Relaxed structures: MgZnTe2

In MgZnTe2, every Zn atom was replaced by Mn or Cd. Each began in the structure of MgZnTe2, and the atoms and the lattice relaxed within its symmetry.

MgCdTe2 (Pmn21), relaxed in PBE (Quantum ESPRESSO):
{"group": "Pmn2_1", "cell": {"a": 4.653, "b": 8.018, "c": 7.599}, "sites": [["Cd", "2a", 0, 0.086, 0.4997], ["Mg", "2a", 0, 0.4187, 0.0005], ["Te", "2a", 0, 0.0874, 0.8775], ["Te", "2a", 0, 0.4231, 0.3724]]}

MgCdTe2 (Pmn21), held on the lattice of MgZnTe2, relaxed in PBE (Quantum ESPRESSO):
{"group": "Pmn2_1", "cell": {"a": 4.468, "b": 7.811, "c": 7.319}, "sites": [["Cd", "2a", 0, 0.0869, 0.4994], ["Mg", "2a", 0, 0.42, 0], ["Te", "2a", 0, 0.091, 0.8791], ["Te", "2a", 0, 0.4222, 0.3715]]}
